Relaxed structures: Nb2W2Se5Te3

One point defect at a time was put into Nb2W2Se5Te3: Se vacancy (site 3 of 5); Se vacancy (site 5 of 5); Te-on-Nb antisite (next to 3 Se and 3 Te). The perfect cell has 36 atoms. Its lattice was held, and the atoms relaxed.

Nb2W2Se5Te3 (P3m1), relaxed in rev-vdW-DF2 (VASP):
{"group": "P3m1", "cell": {"a": 3.46, "c": 26.624}, "sites": [["Nb", "1a", 0, 0, 0.6231], ["Nb", "1b", "1/3", "2/3", 0.3845], ["Se", "1a", 0, 0, 0.446], ["Se", "1a", 0, 0, 0.9356], ["Se", "1b", "1/3", "2/3", 0.1883], ["Se", "1b", "1/3", "2/3", 0.5601], ["Se", "1b", "1/3", "2/3", 0.6861], ["Te", "1a", 0, 0, 0.3109], ["Te", "1a", 0, 0, 0.8049], ["Te", "1b", "1/3", "2/3", 0.0576], ["W", "1a", 0, 0, 0.1277], ["W", "1b", "1/3", "2/3", 0.8751]]}

A neutral Se vacancy (site 3 of 5) in Nb2W2Se5Te3 (P3m1), 36-atom cell, relaxed in rev-vdW-DF2 (VASP):
{"group": "P31m", "cell": {"a": 5.993, "c": 26.624}, "sites": [["Nb", "1a", 0, 0, 0.6233], ["Nb", "2b", "1/3", "2/3", 0.6234], ["Nb", "3c", 0, 0.3334, 0.3843], ["Se", "1a", 0, 0, 0.4458], ["Se", "2b", "1/3", "2/3", 0.4458], ["Se", "2b", "1/3", "2/3", 0.9344], ["Se", "3c", 0, 0.3333, 0.6863], ["Se", "3c", 0, 0.3335, 0.5603], ["Se", "3c", 0, 0.3336, 0.1879], ["Te", "1a", 0, 0, 0.3106], ["Te", "1a", 0, 0, 0.802], ["Te", "2b", "1/3", "2/3", 0.3106], ["Te", "2b", "1/3", "2/3", 0.8079], ["Te", "3c", 0, 0.3326, 0.0572], ["W", "1a", 0, 0, 0.1275], ["W", "2b", "1/3", "2/3", 0.1273], ["W", "3c", 0, 0.3101, 0.8756]]}

A neutral Se vacancy (site 5 of 5) in Nb2W2Se5Te3 (P3m1), 36-atom cell, relaxed in rev-vdW-DF2 (VASP):
{"group": "P31m", "cell": {"a": 5.993, "c": 26.624}, "sites": [["Nb", "1a", 0, 0, 0.6221], ["Nb", "2b", "1/3", "2/3", 0.6223], ["Nb", "3c", 0, 0.3549, 0.3824], ["Se", "1a", 0, 0, 0.9363], ["Se", "2b", "1/3", "2/3", 0.4465], ["Se", "2b", "1/3", "2/3", 0.9363], ["Se", "3c", 0, 0.3326, 0.1891], ["Se", "3c", 0, 0.3328, 0.5592], ["Se", "3c", 0, 0.3334, 0.6853], ["Te", "1a", 0, 0, 0.315], ["Te", "1a", 0, 0, 0.8054], ["Te", "2b", "1/3", "2/3", 0.3082], ["Te", "2b", "1/3", "2/3", 0.8055], ["Te", "3c", 0, 0.3335, 0.0585], ["W", "1a", 0, 0, 0.1286], ["W", "2b", "1/3", "2/3", 0.1287], ["W", "3c", 0, 0.3333, 0.8757]]}

A neutral Te-on-Nb antisite (next to 3 Se and 3 Te) in Nb2W2Se5Te3 (P3m1), 36-atom cell, relaxed in rev-vdW-DF2 (VASP):
36
Lattice="5.1902 2.9966 0 0 5.9931 0 0 0 26.6239" pbc="T T T"
Se 1.719 2.993 1.713
Se 5.179 2.993 1.713
Se 3.449 5.99 1.713
W 1.719 0.996 3.324
W 3.45 3.992 3.324
W 5.18 6.989 3.324
Te 1.721 2.994 5.193
Te 5.18 2.994 5.193
Te 3.45 5.99 5.193
Se 1.755 1.014 8.324
Se 0.025 4.013 8.32
Se 3.483 4.013 8.324
Nb 0.023 0.015 9.998
Nb 1.751 3.013 9.998
Nb 3.49 6.013 9.998
Se 1.751 1.012 11.667
Se 0.028 4.015 11.683
Se 3.479 4.012 11.667
Se 3.279 5.892 14.509
Se 1.952 2.747 14.622
Se 5.083 3.318 14.622
Te 0.433 4.248 16.276
Nb 3.336 4.154 16.342
Nb 1.802 6.81 16.342
Te 1.834 2.76 18.389
Te 5.035 3.209 18.389
Te 3.233 5.865 18.599
Se 1.688 0.981 21.688
Se 3.421 3.972 21.688
Se 5.155 6.975 21.673
W 1.688 2.98 23.297
W 3.424 5.975 23.293
W 5.152 8.966 23.297
Te 1.693 0.98 25.161
Te 3.423 3.978 25.161
Te 5.151 6.973 25.165
